Relaxed structures: HfZrN

Films of HfZrN with (100) faces were cut to different thicknesses. Each has the bulk's composition, and bare surfaces. Indices refer to the conventional cell of the ordered crystal (Pmn21). On the tetragonal axes of the simpler crystal in which Zr and Hf aren't told apart, (100) is of the type {001}. The in-plane lattice was held at the bulk's, and all atoms relaxed.

HfZrN (Pmn21), relaxed in PBE:
{"group": "Pmn2_1", "cell": {"a": 3.283, "b": 5.395, "c": 5.382}, "sites": [["Hf", "2a", 0, 0.4532, 0.7044], ["N", "2a", 0, 0.7444, 0.0013], ["Zr", "2a", 0, 0.0465, 0.2943]]}

The (100) surface of HfZrN (Pmn21), 4.9 Å film, relaxed in PBE:
9
Lattice="5.3947 0 0 0 5.3825 0 0 0 16.2825" pbc="T T F"
Hf 2.823 1.233 6.648
N 1.387 2.707 6.55
Zr 5.272 4.146 6.622
Zr 0.223 1.564 8.141
Hf 2.449 3.808 8.141
N 4.019 5.369 8.141
Hf 2.823 1.233 9.635
N 1.387 2.707 9.732
Zr 5.272 4.146 9.661

The (100) surface of HfZrN (Pmn21), 6.6 Å film, relaxed in PBE:
12
Lattice="5.3947 0 0 0 5.3825 0 0 0 17.9238" pbc="T T F"
Hf 2.808 1.252 6.631
N 1.397 2.727 6.581
Zr 5.297 4.125 6.591
N 4.015 5.371 7.988
Zr 0.226 1.557 8.176
Hf 2.459 3.808 8.201
Hf 2.936 1.116 9.723
Zr 5.168 4.248 9.747
N 1.38 2.679 9.936
N 3.998 0.036 11.343
Zr 0.097 1.434 11.333
Hf 2.587 3.943 11.293

The (100) surface of HfZrN (Pmn21), 8.2 Å film, relaxed in PBE:
15
Lattice="5.3947 0 0 0 5.3825 0 0 0 19.5651" pbc="T T F"
Hf 2.829 1.24 6.633
N 1.405 2.737 6.578
Zr 5.271 4.144 6.58
N 4.013 5.367 8.006
Zr 0.235 1.56 8.143
Hf 2.444 3.802 8.193
Hf 2.939 1.11 9.783
N 1.362 2.684 9.783
Zr 5.145 4.258 9.783
Zr 0.235 1.56 11.422
Hf 2.444 3.802 11.372
N 4.013 5.367 11.559
Hf 2.829 1.24 12.932
N 1.405 2.737 12.987
Zr 5.271 4.144 12.985
